Relaxed structures: LiBiHf2O6

Biaxial strain was applied to LiBiHf2O6 in the (001) plane. Positive strain is tensile. Indices refer to the conventional cell of the ordered crystal (C2/m). The atoms and the rest of the lattice relaxed, so that the only stress is the imposed one.

LiBiHf2O6 (C2/m), -1.6% biaxial strain in the (001) plane, relaxed in PBE (VASP):
{"group": "C2/m", "cell": {"a": 10.487, "b": 5.618, "c": 5.528, "beta": 111.33}, "sites": [["Bi", "2a", 0, 0, 0], ["Hf", "4i", 0.2368, 0, 0.6265], ["Li", "2d", 0, 0.5, 0.5], ["O", "4i", 0.2035, 0, 0.9404], ["O", "8j", 0.1142, 0.2544, 0.3755]]}

LiBiHf2O6 (C2/m), -0.8% biaxial strain in the (001) plane, relaxed in PBE (VASP):
{"group": "C2/m", "cell": {"a": 10.572, "b": 5.664, "c": 5.484, "beta": 111.27}, "sites": [["Bi", "2a", 0, 0, 0], ["Hf", "4i", 0.2372, 0, 0.6256], ["Li", "2d", 0, 0.5, 0.5], ["O", "4i", 0.2025, 0, 0.9403], ["O", "8j", 0.1151, 0.2545, 0.3759]]}

LiBiHf2O6 (C2/m), +0.8% biaxial strain in the (001) plane, relaxed in PBE (VASP):
{"group": "C2/m", "cell": {"a": 10.742, "b": 5.755, "c": 5.397, "beta": 111.15}, "sites": [["Bi", "2a", 0, 0, 0], ["Hf", "4i", 0.238, 0, 0.6235], ["Li", "2d", 0, 0.5, 0.5], ["O", "4i", 0.2005, 0, 0.9397], ["O", "8j", 0.1169, 0.2545, 0.3762]]}

LiBiHf2O6 (C2/m), +1.6% biaxial strain in the (001) plane, relaxed in PBE (VASP):
{"group": "C2/m", "cell": {"a": 10.828, "b": 5.801, "c": 5.35, "beta": 111.08}, "sites": [["Bi", "2a", 0, 0, 0], ["Hf", "4i", 0.2384, 0, 0.6225], ["Li", "2d", 0, 0.5, 0.5], ["O", "4i", 0.1996, 0, 0.9396], ["O", "8j", 0.1178, 0.2545, 0.3763]]}

LiBiHf2O6 (C2/m), +1.6% biaxial strain in the (001) plane, other dimensions held, relaxed in PBE (VASP):
{"group": "C2/m", "cell": {"a": 10.828, "b": 5.801, "c": 5.453, "beta": 111.52}, "sites": [["Bi", "2a", 0, 0, 0], ["Hf", "4i", 0.2372, 0, 0.6204], ["Li", "2d", 0, 0.5, 0.5], ["O", "4i", 0.1961, 0, 0.9284], ["O", "8j", 0.118, 0.2542, 0.3733]]}
